Relaxed structures: BaZrAu4Al4

Hydrostatic pressure was applied to BaZrAu4Al4. The atoms and the lattice relaxed at each pressure.

BaZrAu4Al4 (P4mm), at 2 GPa, relaxed in PBE (VASP):
{"group": "P4mm", "cell": {"a": 4.376, "c": 10.587}, "sites": [["Al", "1a", 0, 0, 0.1377], ["Al", "1b", 0.5, 0.5, 0.8847], ["Al", "2c", 0, 0.5, 0.4804], ["Au", "1a", 0, 0, 0.3628], ["Au", "1b", 0.5, 0.5, 0.6196], ["Au", "2c", 0, 0.5, 0.0175], ["Ba", "1a", 0, 0, 0.7503], ["Zr", "1b", 0.5, 0.5, 0.249]]}

BaZrAu4Al4 (P4mm), at 4 GPa, relaxed in PBE (VASP):
{"group": "P4mm", "cell": {"a": 4.344, "c": 10.527}, "sites": [["Al", "1a", 0, 0, 0.1378], ["Al", "1b", 0.5, 0.5, 0.8827], ["Al", "2c", 0, 0.5, 0.4813], ["Au", "1a", 0, 0, 0.3629], ["Au", "1b", 0.5, 0.5, 0.621], ["Au", "2c", 0, 0.5, 0.0166], ["Ba", "1a", 0, 0, 0.7501], ["Zr", "1b", 0.5, 0.5, 0.2497]]}

BaZrAu4Al4 (P4mm), at 6 GPa, relaxed in PBE (VASP):
{"group": "P4mm", "cell": {"a": 4.315, "c": 10.48}, "sites": [["Al", "1a", 0, 0, 0.138], ["Al", "1b", 0.5, 0.5, 0.8811], ["Al", "2c", 0, 0.5, 0.482], ["Au", "1a", 0, 0, 0.3629], ["Au", "1b", 0.5, 0.5, 0.622], ["Au", "2c", 0, 0.5, 0.0159], ["Ba", "1a", 0, 0, 0.7499], ["Zr", "1b", 0.5, 0.5, 0.2503]]}

BaZrAu4Al4 (P4mm), at 8 GPa, relaxed in PBE (VASP):
{"group": "P4mm", "cell": {"a": 4.286, "c": 10.441}, "sites": [["Al", "1a", 0, 0, 0.1383], ["Al", "1b", 0.5, 0.5, 0.8797], ["Al", "2c", 0, 0.5, 0.4827], ["Au", "1a", 0, 0, 0.3629], ["Au", "1b", 0.5, 0.5, 0.6228], ["Au", "2c", 0, 0.5, 0.0152], ["Ba", "1a", 0, 0, 0.7498], ["Zr", "1b", 0.5, 0.5, 0.2507]]}
